Relaxed structures: Sn5Ge3

Biaxial strain was applied to Sn5Ge3 in the (001) plane. Positive strain is tensile. The atoms and the rest of the lattice relaxed, so that the only stress is the imposed one.

Sn5Ge3 (P-43m), -2.4% biaxial strain in the (001) plane, relaxed in PBEsol (VASP):
{"group": "P-42m", "cell": {"a": 6.073, "c": 6.366}, "sites": [["Ge", "1c", 0, 0, 0.5], ["Ge", "2e", 0, 0.5, 0], ["Sn", "1b", 0.5, 0.5, 0.5], ["Sn", "4n", 0.2421, 0.2421, 0.2421]]}

Sn5Ge3 (P-43m), -1.2% biaxial strain in the (001) plane, relaxed in PBEsol (VASP):
{"group": "P-42m", "cell": {"a": 6.148, "c": 6.294}, "sites": [["Ge", "1c", 0, 0, 0.5], ["Ge", "2e", 0, 0.5, 0], ["Sn", "1b", 0.5, 0.5, 0.5], ["Sn", "4n", 0.2422, 0.2422, 0.2422]]}

Sn5Ge3 (P-43m), +1.2% biaxial strain in the (001) plane, relaxed in PBEsol (VASP):
{"group": "P-42m", "cell": {"a": 6.297, "c": 6.151}, "sites": [["Ge", "1c", 0, 0, 0.5], ["Ge", "2e", 0, 0.5, 0], ["Sn", "1b", 0.5, 0.5, 0.5], ["Sn", "4n", 0.2423, 0.2423, 0.2422]]}

Sn5Ge3 (P-43m), +2.4% biaxial strain in the (001) plane, relaxed in PBEsol (VASP):
{"group": "P-42m", "cell": {"a": 6.372, "c": 6.078}, "sites": [["Ge", "1c", 0, 0, 0.5], ["Ge", "2e", 0, 0.5, 0], ["Sn", "1b", 0.5, 0.5, 0.5], ["Sn", "4n", 0.2423, 0.2423, 0.2422]]}

Sn5Ge3 (P-43m), +2.4% biaxial strain in the (001) plane, other dimensions held, relaxed in PBEsol (VASP):
{"group": "P-42m", "cell": {"a": 6.372, "c": 6.223}, "sites": [["Ge", "1c", 0, 0, 0.5], ["Ge", "2e", 0, 0.5, 0], ["Sn", "1b", 0.5, 0.5, 0.5], ["Sn", "4n", 0.2424, 0.2424, 0.2424]]}
